Tetragonal Mg2HgSSe2 from first principles

This crystal was built from Cd2HgSSe2 (I-4m2; itself made from CdSe by substitution) by replacing Cd by Mg.

Method
We optimised the atoms and lattice with plane-wave PBEsol in VASP, keeping the symmetry. We then ran the hybrid HSE06@PBE (GPAW) and r2SCAN (VASP) on the result. For comparison we relaxed it with the machine-learned potential PET-OMat-S.

Computing times, on virtual CPUs of a shared server
Method | k-points | One run
PBEsol (VASP) | 6×6×6 | not given
r2SCAN (VASP) | 6×6×6 | not given
HSE06@PBE (GPAW) | 4×4×4 | 13 min on 2 CPUs
PET-OMat-S | n/a | under 1 s on 1 CPU
One run is the wall time to compute the 6-atom cell from scratch, at fixed geometry with those k-points, plus any analysis of its bands, orbitals and charges, which differs between methods.

Spin-orbit coupling is left out of the properties listed below, though the crystal holds Hg. The formation energy's elemental references include the S8 molecule.

Structure
The crystal is tetragonal (I-4m2). Its primitive cell in POSCAR format:
Mg2HgSSe2
1.0
0 -4.22 0
-4.22 0 0
2.11 -2.11 -8.6761
S Se Mg Hg
1 2 2 1
Direct
0.25 0.25 0.5
0.592 0.908 0.816
0.908 0.592 0.184
0.6753 0.3247 0.6493
0.3247 0.6753 0.3507
0 0 0

Mg has 2 S at 2.48 and 2 Se at 2.56 Å; Hg has 4 Se at 2.65 Å.

Properties
Property | Method and value
Band gap (eV) | PBEsol gives 1.02, HSE06@PBE gives 1.99, r2SCAN gives 1.56
Formation energy (eV/atom) | PBEsol gives −0.922, PET-OMat-S gives −0.934
Volume per atom (Å³) | PBEsol gives 25.75, PET-OMat-S gives 26.79
Bulk modulus (GPa) | PBEsol gives 52, PET-OMat-S gives 47
Harmonic-mean electron mass (m_e) | PBEsol gives 0.127, r2SCAN gives 0.169
Harmonic-mean hole mass (m_e) | PBEsol gives 0.34, r2SCAN gives 0.44

In PBEsol the gap is direct; the valence edge is mainly Se p; the conduction edge is mainly Hg s and Se s.

Stability
At 0 K, PBEsol finds no imaginary vibration at the zone centre.